Relaxed structures: SrP3

In SrP3, one P atom in 24 (site 4 of 4) was replaced by Sb, Te or Pb. All runs used one cell of 32 atoms, in which the atoms and the lattice relaxed.

Sb substituting for P (site 4 of 4) in SrP3 (C2/m), 1 in 24, relaxed in r2SCAN:
32
Lattice="0.014 -7.5117 -0.0107 3.7148 3.7608 8.3915 -11.6402 0.0215 0.0201" pbc="T T T"
P -7.365 -5.674 0.117
P -1.769 -5.659 0.128
P -7.624 -1.903 0.118
P -1.805 -1.887 0.095
P -1.273 -3.756 1.126
P -7.026 -0.063 1.163
Sr -5.803 -3.684 2.018
Sr -0.09 -0.044 2.093
Sr -4.004 0.044 2.332
Sr -9.831 -3.608 2.402
P -8.528 -0.048 2.84
P -2.712 -3.748 2.851
P -8.007 1.769 3.927
P -2.125 -5.512 4.001
P -2.145 -1.979 4.008
P -7.88 -1.758 4.052
P -5.849 1.846 4.322
P 0.031 -5.526 4.396
P 0.006 -1.988 4.428
P -5.726 -1.687 4.427
P 0.604 -3.766 5.545
P -5.212 0.129 5.529
Sr -3.914 -3.76 6.068
Sr 1.899 -0.042 6.059
Sr -7.959 -3.888 6.312
Sr -2.085 0.022 6.389
P -6.694 0.202 7.194
P -0.809 -3.746 7.284
Sb -6.171 -1.983 8.32
P -0.277 -1.848 8.273
P -0.314 1.884 8.309
P -6.127 1.991 8.286

Te substituting for P (site 4 of 4) in SrP3 (C2/m), 1 in 24, relaxed in r2SCAN:
32
Lattice="-0.0052 -7.5337 0.0218 3.7362 3.7449 8.361 -11.5983 -0.0074 -0.0147" pbc="T T T"
P -7.309 -5.784 0.144
P -1.772 -5.697 0.115
P -7.608 -1.93 0.1
P -1.807 -1.892 0.118
P -1.264 -3.791 1.103
P -6.971 -0.13 1.179
Sr -5.772 -3.707 2.034
Sr -0.073 -0.066 2.089
Sr -9.788 -3.679 2.314
Sr -3.974 0.006 2.314
P -2.692 -3.791 2.846
P -8.493 -0.09 2.833
P -7.976 -5.785 3.902
P -2.108 -5.565 3.989
P -2.121 -2.019 4
P -7.842 -1.802 4.042
P -5.809 1.82 4.267
P 0.051 -5.56 4.372
P 0.032 -2.021 4.413
P -5.693 -1.706 4.448
P 0.624 -3.803 5.523
P -5.199 0.135 5.531
Sr -3.867 -3.823 6.028
Sr 1.898 -0.042 6.054
Sr -7.963 -3.956 6.293
Sr -2.077 -0.021 6.355
P -6.713 0.352 7.189
P -0.801 -3.802 7.262
Te -6.125 -2.126 8.238
P -0.292 -1.906 8.259
P -0.293 1.842 8.256
P -6.082 2.066 8.298

Te substituting for P (site 4 of 4) in SrP3 (C2/m), 1 in 24, relaxed in PBEsol:
32
Lattice="0.0018 -7.4416 0.0123 3.7083 3.7059 8.2606 -11.3582 0.0029 -0.0877" pbc="T T T"
P -7.438 -1.933 0.034
P -7.09 -5.669 0.077
P -1.706 -5.668 0.088
P -1.732 -1.826 0.096
P -1.163 -3.744 1.051
P -6.774 -0.125 1.105
Sr -5.656 -3.659 1.985
Sr -0.075 -0.054 2.077
Sr -9.55 -3.606 2.202
Sr -3.855 0.007 2.237
P -2.645 -3.744 2.744
P -8.348 -0.07 2.701
P -7.803 -5.692 3.79
P -2.052 -5.503 3.907
P -2.08 -1.981 3.92
P -7.696 -1.771 3.928
P -5.641 1.796 4.174
P 0.108 -5.493 4.295
P 0.073 -1.973 4.343
P -5.548 -1.702 4.339
P -5.028 0.119 5.446
P 0.682 -3.745 5.461
Sr -3.761 -3.769 5.922
Sr 1.867 -0.029 5.999
Sr -7.73 -3.864 6.118
Sr -1.979 -0.01 6.221
P -6.584 0.333 7.072
P -0.788 -3.749 7.153
Te -5.942 -2.078 8.076
P -0.254 -1.841 8.132
P -0.245 1.797 8.14
P -5.935 2.085 8.141

Pb substituting for P (site 4 of 4) in SrP3 (C2/m), 1 in 24, relaxed in r2SCAN:
32
Lattice="-0.0083 -7.4605 0.0011 3.7702 3.7331 8.4275 -11.7037 -0.0122 -0.0123" pbc="T T T"
P -1.794 -5.662 0.11
P -7.434 -5.642 0.108
P -7.661 -1.891 0.104
P -1.829 -1.893 0.104
P -1.272 -3.766 1.112
P -7.035 -0.067 1.161
Sr -5.808 -3.668 2
Sr -0.126 -0.08 2.126
Sr -4.019 0.009 2.336
Sr -9.846 -3.585 2.408
P -8.557 -0.062 2.827
P -2.703 -3.761 2.853
P -8.021 -5.697 3.886
P -2.118 -5.523 4.011
P -2.152 -1.991 4.018
P -7.911 -1.759 4.065
P -5.854 1.828 4.259
P 0.047 1.955 4.415
P -0.004 -1.978 4.463
P -5.763 -1.706 4.49
P -5.247 0.149 5.542
P 0.594 -3.753 5.576
Sr -3.91 -3.781 6.059
Sr 1.924 -0.043 6.084
Sr -8.06 -3.944 6.292
Sr -2.085 -0.024 6.428
P -6.743 0.286 7.16
P -0.805 -3.736 7.332
P -0.252 -1.852 8.325
P -0.284 1.841 8.333
P -6.09 2.031 8.311
Pb -6.251 -2.067 8.364

Pb substituting for P (site 4 of 4) in SrP3 (C2/m), 1 in 24, relaxed in PBEsol:
32
Lattice="-0.0124 -7.3731 0.008 3.741 3.6836 8.3109 -11.4751 -0.0188 -0.071" pbc="T T T"
P -7.249 -5.556 0.064
P -1.742 -5.641 0.081
P -7.499 -1.904 0.05
P -1.771 -1.846 0.095
P -1.182 -3.737 1.074
P -6.841 -0.076 1.099
Sr -5.701 -3.627 1.966
Sr -0.115 -0.091 2.114
Sr -9.629 -3.536 2.303
Sr -3.904 -0.011 2.264
P -8.422 -0.065 2.705
P -2.673 -3.731 2.761
P -7.868 -5.626 3.787
P -2.075 -5.48 3.936
P -2.123 -1.973 3.953
P -7.765 -1.747 3.968
P -5.694 1.791 4.153
P 0.083 -5.45 4.337
P 0.026 -1.948 4.403
P -5.618 -1.713 4.408
P 0.639 -3.713 5.525
P -5.085 0.135 5.47
Sr -3.809 -3.758 5.957
Sr 1.891 -0.032 6.014
Sr -7.855 -3.882 6.133
Sr -2.001 -0.031 6.293
P -6.638 0.29 7.036
P -0.815 -3.698 7.232
Pb -6.089 -2.065 8.212
P -0.229 -1.807 8.215
P -0.252 1.779 8.202
P -5.951 2.046 8.164
